Computed properties of TaNbCP (P-6m2)

This crystal was derived from TaNbN2 (P3m1; itself made from TaN by substitution) by replacing N by C, then replacing 50% of the C by P in an ordered pattern.

The geometry is from PBE (GPAW, 500 eV cutoff) under symmetry constraints. Values from the machine-learned potential SevenNet-l3i5 follow a separate relaxation.

Computing times, on virtual CPUs of a shared server
Method | k-points | One run
PBE (GPAW) | 10×10×8 | 57 s on 2 CPUs
SevenNet-l3i5 | n/a | under 1 s on 1 CPU
One run is the wall time to compute the 4-atom cell from scratch, at fixed geometry with those k-points, plus any analysis of its bands, orbitals and charges, which differs between methods.

The density of states is a broadened average over interpolated bands, and can be 20% or more from the value at the Fermi level itself. The formation energy's elemental references include diamond-cubic C and orthorhombic P. The Fermi velocity is from interpolated bands, which at times puts it 10 to 20% too low.

The crystal is hexagonal (P-6m2). Its primitive cell in extended XYZ format, in Å:
4
Lattice="4.0397 0 0 -2.0198 3.4985 0 0 0 4.6758" pbc="T T T"
P 0 2.332 2.069
C 2.02 1.166 4.407
Nb 0 2.332 4.407
Ta 2.02 1.166 2.069

Property | Method and value
Formation energy (eV/atom) | PBE gives −0.143, SevenNet-l3i5 gives −0.178
Volume per atom (Å³) | PBE gives 16.52, SevenNet-l3i5 gives 16.86
Bulk modulus (GPa) | PBE gives 177
Density of states at E_F (states/eV per atom) | PBE gives 0.52
Shear modulus (GPa) | PBE gives 45
Highest phonon at Γ (cm⁻¹) | PBE gives 542, SevenNet-l3i5 gives 487
Mean Fermi velocity (10⁵ m/s) | PBE gives 4.8

It has no band gap in PBE, and the states at the Fermi level are mainly Nb d and Ta d.

At 0 K, PBE finds no imaginary vibration at the zone centre, though SevenNet-l3i5 finds it unstable against strain.